Relaxed structures: CaBi2

In CaBi2, every Ca atom was replaced by Li or Mg. Each began in the structure of CaBi2, and the atoms and the lattice relaxed within its symmetry.

LiBi2 (Cmcm), relaxed in PBEsol (GPAW):
{"group": "Cmcm", "cell": {"a": 4.557, "b": 15.291, "c": 4.61}, "sites": [["Bi", "4c", 0, 0.2428, 0.75], ["Bi", "4c", 0, 0.4286, 0.25], ["Li", "4c", 0, 0.0874, 0.25]]}

MgBi2 (Cmcm), unstable to distortion according to a learned potential, relaxed in PBEsol (GPAW):
{"group": "Cmcm", "cell": {"a": 3.425, "b": 17.394, "c": 5.511}, "sites": [["Bi", "4c", 0, 0.2878, 0.75], ["Bi", "4c", 0, 0.4108, 0.25], ["Mg", "4c", 0, 0.0612, 0.25]]}
